Tetragonal ErNiGa5 from first principles

This crystal was derived from ScNiGa5 (P4/mmm) by replacing Sc by Er.

The geometry is from PBEsol (420 eV cutoff) under symmetry constraints. Values from the machine-learned potential SevenNet-0 and r2SCAN follow a separate relaxation.

Computing times, on virtual CPUs of a shared Intel Xeon server
Method | k-points | One run
PBEsol | 9×9×6 | 2.6 min on 2 CPUs
r2SCAN | 9×9×6 | 1.8 min on 4 CPUs
SevenNet-0 | n/a | under 1 s on 1 CPU
PBEsol+DMFT (w2dynamics) | 10×10×6 | not given
One run is the wall time to compute the 7-atom cell from scratch, at fixed geometry with those k-points, plus any analysis of its bands, orbitals and charges, which differs between methods. DMFT's k-points and times are for primitive cells, which can have fewer atoms, and one run covers its bands and all the iterations of its loop.

PBEsol: Without U the 4f levels lie too near the Fermi level. r2SCAN: Without U the 4f levels lie too near the Fermi level. The density of states is a broadened average over interpolated bands, and can be 20% or more from the value at the Fermi level itself. Bulk ErNiGa5 was computed with parallel spins. At its relaxed geometry under PBEsol, the lower of two antiparallel starts ends within 15 meV per magnetic atom, so the true order is left open.

The crystal is tetragonal (P4/mmm). Its primitive cell in JSON:
{"lattice_angstrom": [[4.1671, 0.0, 0.0], [0.0, 4.1671, 0.0], [0.0, 0.0, 6.6482]], "species": ["Er", "Ni", "Ga", "Ga", "Ga", "Ga", "Ga"], "fractional": [[0.0, 0.0, 0.0], [0.0, 0.0, 0.5], [0.5, 0.5, 0.0], [0.0, 0.5, 0.3044], [0.0, 0.5, 0.6956], [0.5, 0.0, 0.3044], [0.5, 0.0, 0.6956]]}

Formation energy (eV/atom): PBEsol gives −0.513, SevenNet-0 gives −0.479, r2SCAN gives −0.444
Spin moment per atom (μB): PBEsol gives 0.33, r2SCAN gives 0.37
Volume per atom (Å³): PBEsol gives 16.49, SevenNet-0 gives 17.50, r2SCAN gives 16.85
Bulk modulus (GPa): SevenNet-0 gives 76
Density of states at E_F (states/eV per atom): PBEsol gives 1.34, r2SCAN gives 0.82

It has no band gap in PBEsol, and the states at the Fermi level are mainly Er f. Dynamical mean-field theory (PBEsol+DMFT in w2dynamics; U = 8.5 eV and J = 0.93 eV on Ni d; no 4f states) describes the paramagnet at 600 K. Such results depend on U and J. The paramagnet is a Fermi liquid. It has a mass enhancement of 1.0 and no large unscreened d moment.

At 0 K, SevenNet-0 finds a vibration that is very soft or unstable.